Relaxed structures from a DFT study of Cl on O's site in ZrO2 (P42/nmc)

They can include metastable forms and reference structures, such as a clean host or a free molecule. Learned potentials proposed many of the starting structures, and made any amorphous part.

A periodic cell (ClO39Zr20, net moment 1 μB), relaxed in HSE06:
60
Lattice="3.6008 7.2017 -5.2272 3.6008 7.2017 5.2272 7.2017 -3.6008 -5.2272" pbc="T T T"
O 9.661 2.609 -7.954
O 8.037 4.518 -7.682
Zr 9.785 4.481 -6.537
Zr 6.306 4.572 -6.544
O 5.924 2.744 -5.781
O 6.609 6.346 -5.653
O 10.012 2.705 -5.364
O 9.881 6.227 -5.421
O 13.469 9.932 -5.384
O 7.859 1.214 -5.106
O 8.079 4.415 -5.057
O 8.162 8.217 -5.052
O 4.479 4.591 -4.969
O 11.727 8.03 -4.958
Cl 4.723 8.086 -4.741
Zr 4.569 2.657 -4.055
Zr 11.605 9.922 -4.07
Zr 8.022 6.322 -3.981
Zr 8.118 -0.397 -3.903
Zr 8.294 2.797 -3.797
Zr 11.721 6.271 -3.782
Zr 7.905 9.911 -3.828
Zr 4.282 6.03 -3.569
O 6.325 2.976 -3.127
O 9.847 9.721 -3.081
O 6.255 6.06 -2.99
O 2.801 2.653 -2.878
O 9.823 6.315 -2.872
O 6.381 -0.932 -2.785
O 10.066 2.844 -2.738
O 6.156 9.846 -2.731
O 4.681 0.958 -2.463
O 8.167 4.522 -2.409
O 7.936 8.028 -2.444
O 8.1 11.695 -2.382
O 8.091 1.081 -2.344
O 11.661 7.912 -2.311
O 4.38 4.499 -2.238
O 4.416 7.712 -2.076
Zr 2.888 0.975 -1.463
Zr 6.311 4.486 -1.388
Zr 9.795 8.107 -1.418
Zr 9.869 4.569 -1.332
Zr 6.335 0.79 -1.213
Zr 2.548 4.544 -1.225
Zr 6.217 8.128 -1.208
Zr 6.343 11.757 -1.22
O 6.594 2.672 -0.504
O 6.313 6.264 -0.315
O 2.655 2.809 -0.184
O 9.968 6.354 -0.212
O 6.375 9.944 -0.237
O 8.145 4.557 0.197
O 8.077 8.039 0.196
O 4.717 4.398 0.275
O 4.661 8.102 0.444
Zr 4.571 6.192 1.235
Zr 8.174 6.295 1.279
O 6.331 6.443 2.298
O 4.546 8.347 3.075

A periodic cell (ClO39Zr20, charge -1), relaxed in HSE06:
60
Lattice="3.6008 7.2017 -5.2272 3.6008 7.2017 5.2272 7.2017 -3.6008 -5.2272" pbc="T T T"
O 9.641 2.626 -7.927
O 8.012 4.542 -7.69
Zr 9.759 4.503 -6.574
Zr 6.307 4.597 -6.515
O 5.877 2.743 -5.839
O 6.613 6.375 -5.639
O 9.861 6.206 -5.414
O 13.466 9.895 -5.375
O 10.028 2.799 -5.345
O 7.814 1.252 -5.128
O 8.049 4.406 -5.068
O 8.175 8.238 -5.059
O 4.515 4.612 -4.99
O 11.692 8.013 -4.952
Cl 4.668 8.091 -4.693
Zr 4.581 2.676 -4.074
Zr 11.6 9.899 -4.075
Zr 8.021 6.328 -3.97
Zr 8.155 -0.359 -3.924
Zr 8.363 2.778 -3.794
Zr 11.75 6.267 -3.755
Zr 7.835 9.944 -3.826
Zr 4.25 6.017 -3.562
O 6.341 2.985 -3.171
O 9.834 9.686 -3.134
O 6.239 6.025 -3.016
O 2.831 2.584 -2.912
O 9.827 6.342 -2.871
O 6.408 -0.94 -2.781
O 10.115 2.905 -2.683
O 6.108 9.792 -2.696
O 4.699 0.924 -2.466
O 8.182 4.535 -2.416
O 7.911 8.009 -2.448
O 8.126 11.671 -2.406
O 8.075 1.099 -2.347
O 4.353 4.465 -2.264
O 11.706 7.9 -2.285
O 4.415 7.665 -2.026
Zr 2.891 0.98 -1.47
Zr 9.81 8.109 -1.453
Zr 6.3 4.474 -1.435
Zr 9.864 4.573 -1.3
Zr 6.341 11.757 -1.292
Zr 6.332 0.778 -1.191
Zr 6.212 8.132 -1.168
Zr 2.574 4.585 -1.093
O 6.644 2.678 -0.552
O 6.339 6.233 -0.322
O 2.627 2.76 -0.197
O 9.957 6.384 -0.204
O 6.377 9.979 -0.243
O 4.734 4.37 0.191
O 8.195 4.551 0.215
O 8.049 8.047 0.198
O 4.731 8.091 0.504
Zr 4.546 6.13 1.225
Zr 8.17 6.304 1.273
O 6.307 6.437 2.305
O 4.545 8.415 3.141

A periodic cell (ClO39Zr20, net moment 1 μB), relaxed in HSE06:
60
Lattice="3.6008 7.2017 -5.2272 3.6008 7.2017 5.2272 7.2017 -3.6008 -5.2272" pbc="T T T"
O 9.831 2.631 -8.081
O 8.12 4.48 -7.644
Zr 6.351 4.492 -6.565
Zr 9.888 4.458 -6.512
O 6.297 2.673 -5.553
O 6.372 6.285 -5.57
O 9.933 2.672 -5.498
O 9.915 6.231 -5.458
O 13.518 9.895 -5.493
O 8.118 0.901 -4.959
O 8.098 4.483 -5.022
O 8.166 8.046 -5.018
O 4.483 4.433 -4.948
O 11.686 8.066 -4.949
Zr 8.072 2.713 -3.955
Zr 8.046 6.271 -3.955
Zr 8.118 9.863 -4.013
Zr 11.665 9.878 -3.953
Zr 4.507 2.614 -3.932
Zr 11.695 6.247 -3.908
Zr 4.424 6.016 -3.755
Zr 8.118 -0.626 -3.496
O 6.275 2.856 -2.956
O 2.706 2.674 -2.899
O 9.9 2.83 -2.931
O 9.867 6.237 -2.922
O 6.249 6.251 -2.911
O 9.882 9.902 -2.922
O 6.226 -0.834 -2.82
O 6.415 10.018 -2.807
O 4.597 0.997 -2.405
O 8.046 4.533 -2.412
O 8.059 8.058 -2.412
O 8.114 1.19 -2.326
O 4.436 4.517 -2.29
O 11.649 8.021 -2.338
O 4.484 8.092 -2.259
O 8.135 11.871 -2.281
Zr 9.806 4.482 -1.456
Zr 2.846 0.893 -1.448
Zr 2.593 4.459 -1.263
Zr 6.276 4.463 -1.304
Zr 6.289 8.096 -1.283
Zr 9.837 8.057 -1.339
Zr 6.337 0.806 -1.24
Zr 6.355 11.693 -1.249
O 9.706 6.283 -0.357
O 2.932 2.698 -0.334
O 6.296 2.658 -0.3
O 6.353 6.291 -0.316
O 6.305 9.891 -0.242
O 8.059 4.431 0.198
O 8.079 8.095 0.225
Cl 0.942 1.002 0.326
O 4.616 4.514 0.328
O 4.542 8.074 0.293
Zr 8.126 6.241 1.191
Zr 4.52 6.299 1.341
O 6.379 6.385 2.287
O 4.529 8.12 2.889

A periodic cell (ClO39Zr20, charge +1), relaxed in DD-RSH-CAM:
60
Lattice="3.6008 7.2017 -5.2272 3.6008 7.2017 5.2272 7.2017 -3.6008 -5.2272" pbc="T T T"
O 9.851 2.594 -8.075
O 8.156 4.513 -7.639
Zr 6.379 4.51 -6.585
Zr 9.926 4.499 -6.506
O 6.299 2.702 -5.556
O 6.393 6.29 -5.578
O 9.922 2.71 -5.496
O 9.885 6.299 -5.524
O 13.444 9.885 -5.516
O 8.104 4.514 -5.006
O 8.119 8.125 -5.021
O 8.123 0.98 -4.934
O 4.475 4.426 -4.928
O 11.659 8.081 -4.913
Zr 8.051 6.339 -3.992
Zr 8.11 9.912 -3.96
Zr 11.699 9.89 -3.966
Zr 4.52 2.595 -3.936
Zr 8.084 2.807 -3.935
Zr 11.696 6.283 -3.889
Zr 8.159 -0.559 -3.713
Zr 4.456 5.962 -3.702
O 6.334 -0.83 -2.898
O 2.722 2.638 -2.903
O 6.302 2.697 -2.921
O 9.884 2.766 -2.908
O 6.282 6.229 -2.891
O 9.843 6.235 -2.946
O 9.905 9.904 -2.93
O 6.354 10.004 -2.843
O 4.573 0.922 -2.41
O 8.03 4.472 -2.41
O 8.053 8.092 -2.411
O 8.137 0.939 -2.277
O 4.472 4.462 -2.272
O 11.662 8 -2.297
O 8.144 11.803 -2.295
O 4.504 8.092 -2.221
Zr 2.817 0.906 -1.443
Zr 9.788 4.497 -1.449
Zr 9.829 8.096 -1.356
Zr 6.306 0.896 -1.271
Zr 6.301 4.505 -1.265
Zr 6.283 8.103 -1.276
Zr 2.623 4.5 -1.247
Zr 6.38 11.703 -1.246
O 9.81 6.314 -0.357
O 2.742 2.72 -0.278
O 6.304 2.699 -0.288
O 6.314 6.303 -0.289
O 6.285 9.892 -0.264
O 8.082 4.481 0.206
O 8.097 8.088 0.223
O 4.541 4.518 0.318
O 4.5 8.103 0.325
Cl 0.892 0.898 0.364
Zr 8.16 6.266 1.24
Zr 4.512 6.32 1.337
O 6.363 6.363 2.287
O 4.504 8.103 2.912

A periodic cell (ClO39Zr20, net moment 1 μB), relaxed in DD-RSH-CAM:
60
Lattice="3.6008 7.2017 -5.2272 3.6008 7.2017 5.2272 7.2017 -3.6008 -5.2272" pbc="T T T"
O 9.657 2.603 -7.968
O 8.045 4.525 -7.665
Zr 9.789 4.478 -6.53
Zr 6.311 4.57 -6.55
O 5.931 2.749 -5.778
O 6.606 6.343 -5.665
O 10.005 2.701 -5.377
O 9.87 6.231 -5.441
O 13.445 9.93 -5.411
O 7.857 1.204 -5.096
O 8.082 4.417 -5.04
O 8.165 8.211 -5.041
O 4.465 4.59 -4.946
O 11.72 8.027 -4.945
Cl 4.709 8.084 -4.744
Zr 4.573 2.655 -4.058
Zr 11.603 9.918 -4.079
Zr 8.021 6.323 -3.989
Zr 8.137 -0.399 -3.898
Zr 8.283 2.798 -3.797
Zr 11.721 6.267 -3.779
Zr 7.925 9.908 -3.835
Zr 4.289 6.028 -3.556
O 6.321 2.965 -3.119
O 9.852 9.729 -3.074
O 6.258 6.055 -2.996
O 2.802 2.649 -2.892
O 9.821 6.304 -2.887
O 6.38 -0.917 -2.799
O 10.059 2.847 -2.763
O 6.179 9.854 -2.744
O 4.678 0.962 -2.45
O 8.16 4.508 -2.393
O 7.941 8.023 -2.431
O 8.105 11.71 -2.36
O 8.101 1.075 -2.333
O 11.659 7.897 -2.301
O 4.378 4.513 -2.206
O 4.417 7.732 -2.081
Zr 2.889 0.978 -1.471
Zr 6.31 4.488 -1.38
Zr 9.796 8.104 -1.412
Zr 9.863 4.562 -1.342
Zr 6.341 0.794 -1.223
Zr 2.542 4.548 -1.225
Zr 6.219 8.131 -1.211
Zr 6.351 11.753 -1.216
O 6.579 2.671 -0.495
O 6.304 6.27 -0.332
O 2.667 2.812 -0.197
O 9.949 6.35 -0.233
O 6.377 9.94 -0.245
O 8.136 4.556 0.208
O 8.076 8.042 0.208
O 4.722 4.407 0.305
O 4.651 8.106 0.437
Zr 4.576 6.206 1.24
Zr 8.189 6.294 1.279
O 6.341 6.449 2.283
O 4.546 8.336 3.064

A periodic cell (ClO39Zr20, charge -1), relaxed in DD-RSH-CAM:
60
Lattice="3.6008 7.2017 -5.2272 3.6008 7.2017 5.2272 7.2017 -3.6008 -5.2272" pbc="T T T"
O 9.634 2.626 -7.939
O 8.017 4.546 -7.678
Zr 9.761 4.503 -6.569
Zr 6.313 4.594 -6.52
O 5.889 2.747 -5.837
O 6.609 6.371 -5.648
O 10.023 2.798 -5.356
O 9.851 6.212 -5.43
O 13.446 9.892 -5.395
O 7.815 1.244 -5.119
O 8.05 4.409 -5.056
O 4.506 4.611 -4.973
O 8.175 8.233 -5.05
O 11.686 8.006 -4.94
Cl 4.658 8.092 -4.698
Zr 4.588 2.674 -4.08
Zr 11.594 9.894 -4.085
Zr 8.018 6.329 -3.975
Zr 8.17 -0.352 -3.916
Zr 8.356 2.781 -3.794
Zr 7.847 9.945 -3.832
Zr 11.756 6.261 -3.748
Zr 4.252 6.017 -3.552
O 6.338 2.978 -3.164
O 9.836 9.689 -3.131
O 6.236 6.024 -3.02
O 2.839 2.58 -2.922
O 9.827 6.332 -2.887
O 6.407 -0.933 -2.796
O 10.109 2.911 -2.701
O 6.124 9.791 -2.707
O 4.697 0.924 -2.454
O 8.176 4.528 -2.404
O 7.916 8.001 -2.437
O 8.128 11.682 -2.389
O 8.084 1.093 -2.334
O 11.706 7.886 -2.273
O 4.35 4.484 -2.239
O 4.413 7.68 -2.027
Zr 2.891 0.981 -1.477
Zr 9.811 8.107 -1.451
Zr 6.299 4.475 -1.431
Zr 9.859 4.573 -1.309
Zr 6.348 11.755 -1.284
Zr 6.334 0.783 -1.199
Zr 6.213 8.129 -1.17
Zr 2.568 4.586 -1.09
O 6.633 2.677 -0.547
O 6.342 6.236 -0.335
O 6.382 9.975 -0.252
O 2.636 2.76 -0.206
O 9.941 6.383 -0.224
O 4.74 4.379 0.213
O 8.191 4.547 0.224
O 8.05 8.052 0.209
O 4.727 8.092 0.502
Zr 4.547 6.141 1.232
Zr 8.176 6.304 1.27
O 6.313 6.439 2.294
O 4.545 8.407 3.132

A periodic cell (ClO39Zr20, net moment 1 μB), relaxed in DD-RSH-CAM:
60
Lattice="3.6008 7.2017 -5.2272 3.6008 7.2017 5.2272 7.2017 -3.6008 -5.2272" pbc="T T T"
O 9.817 2.624 -8.085
O 8.12 4.477 -7.635
Zr 6.359 4.492 -6.564
Zr 9.886 4.452 -6.507
O 6.291 2.672 -5.567
O 6.402 6.285 -5.592
O 9.939 2.673 -5.507
O 9.92 6.226 -5.473
O 13.503 9.896 -5.503
O 8.103 4.472 -5.013
O 8.178 8.041 -5.005
O 8.129 0.904 -4.949
O 4.474 4.438 -4.93
O 11.675 8.061 -4.935
Zr 8.043 6.262 -3.956
Zr 8.118 9.86 -4.021
Zr 11.658 9.876 -3.958
Zr 4.504 2.614 -3.931
Zr 8.071 2.703 -3.946
Zr 11.693 6.241 -3.905
Zr 4.412 6.006 -3.738
Zr 8.122 -0.627 -3.495
O 6.273 2.868 -2.969
O 2.703 2.673 -2.912
O 9.902 2.832 -2.941
O 6.246 6.246 -2.927
O 9.865 6.227 -2.938
O 9.88 9.901 -2.934
O 6.223 -0.822 -2.831
O 6.425 10.038 -2.817
O 4.603 1.022 -2.394
O 8.041 4.526 -2.405
O 8.054 8.053 -2.403
O 8.112 1.175 -2.307
O 4.43 4.532 -2.269
O 11.641 8.01 -2.322
O 8.144 11.9 -2.259
O 4.484 8.105 -2.241
Zr 2.851 0.893 -1.462
Zr 9.801 4.477 -1.467
Zr 2.583 4.461 -1.256
Zr 6.277 4.464 -1.305
Zr 6.291 8.095 -1.276
Zr 9.826 8.055 -1.343
Zr 6.328 0.809 -1.234
Zr 6.364 11.696 -1.244
O 2.955 2.695 -0.355
O 9.688 6.278 -0.381
O 6.291 2.659 -0.311
O 6.362 6.292 -0.33
O 6.303 9.889 -0.254
O 8.049 4.429 0.209
O 8.081 8.097 0.235
Cl 0.946 0.994 0.34
O 4.626 4.515 0.347
O 4.55 8.072 0.305
Zr 8.13 6.237 1.181
Zr 4.525 6.3 1.344
O 6.387 6.404 2.267
O 4.528 8.118 2.897
